Relaxed structures: TaNb3O8

In TaNb3O8, every O atom was replaced by S or Se. Each began in the structure of TaNb3O8, and the atoms and the lattice relaxed within its symmetry.

TaNb3O8 (P2/m), unstable to distortion according to a learned potential, relaxed in PBEsol (Quantum ESPRESSO):
{"group": "P2/m", "cell": {"a": 4.928, "b": 2.88, "c": 9.865, "beta": 90.05}, "sites": [["Nb", "1c", 0, 0, 0.5], ["Nb", "2n", 0.4971, 0.5, 0.2519], ["O", "2m", 0.2837, 0, 0.6469], ["O", "2m", 0.2903, 0, 0.1417], ["O", "2n", 0.2053, 0.5, 0.8966], ["O", "2n", 0.2163, 0.5, 0.3936], ["Ta", "1a", 0, 0, 0]]}

TaNb3S8 (P2/m), relaxed in PBEsol (Quantum ESPRESSO):
{"group": "P2/m", "cell": {"a": 6.212, "b": 3.291, "c": 11.11, "beta": 90.05}, "sites": [["Nb", "1c", 0, 0, 0.5], ["Nb", "2n", 0.4973, 0.5, 0.2505], ["S", "2m", 0.3338, 0, 0.6207], ["S", "2m", 0.3349, 0, 0.1183], ["S", "2n", 0.1614, 0.5, 0.8698], ["S", "2n", 0.167, 0.5, 0.37], ["Ta", "1a", 0, 0, 0]]}
